Relaxed structures: IrAu2Zn6

In IrAu2Zn6, a fraction x of the Au atoms was replaced by Ag. Every composition used one cell of 9 atoms with 2 of these sites, and the atoms and the lattice relaxed.

IrAu2Zn6 (C2/m), relaxed in r2SCAN (VASP):
{"group": "C2/m", "cell": {"a": 9.001, "b": 3.839, "c": 8.221, "beta": 112.45}, "sites": [["Au", "4i", 0.172, 0.5, 0.5742], ["Ir", "2a", 0, 0, 0], ["Zn", "4i", 0.0008, 0, 0.6725], ["Zn", "4i", 0.1537, 0.5, 0.2135], ["Zn", "4i", 0.1694, 0.5, 0.901]]}

IrAu2Zn6 (C2/m), relaxed in PBEsol (VASP):
{"group": "C2/m", "cell": {"a": 8.942, "b": 3.824, "c": 8.17, "beta": 112.48}, "sites": [["Au", "4i", 0.1721, 0.5, 0.5732], ["Ir", "2a", 0, 0, 0], ["Zn", "4i", 0.0018, 0, 0.6723], ["Zn", "4i", 0.154, 0.5, 0.2148], ["Zn", "4i", 0.1693, 0.5, 0.9011]]}

IrAgAuZn6 (Cm), relaxed in PBEsol (VASP):
{"group": "Cm", "cell": {"a": 8.929, "b": 3.844, "c": 8.133, "beta": 112.82}, "sites": [["Ag", "2a", 0.1723, 0.5, 0.5704], ["Au", "2a", 0.3291, 0, 0.4309], ["Ir", "2a", 0.4987, 0.5, 0.9987], ["Zn", "2a", 0.0026, 0, 0.672], ["Zn", "2a", 0.1541, 0.5, 0.2151], ["Zn", "2a", 0.1699, 0.5, 0.9015], ["Zn", "2a", 0.3305, 0, 0.0997], ["Zn", "2a", 0.3461, 0, 0.7842], ["Zn", "2a", 0.4966, 0.5, 0.3275]]}

IrAg2Zn6 (C2/m), relaxed in PBEsol (VASP):
{"group": "C2/m", "cell": {"a": 8.904, "b": 3.897, "c": 8.062, "beta": 113.41}, "sites": [["Ag", "4i", 0.1723, 0.5, 0.5683], ["Ir", "2a", 0, 0, 0], ["Zn", "4i", 0.0054, 0, 0.672], ["Zn", "4i", 0.1523, 0.5, 0.216], ["Zn", "4i", 0.1703, 0.5, 0.9017]]}
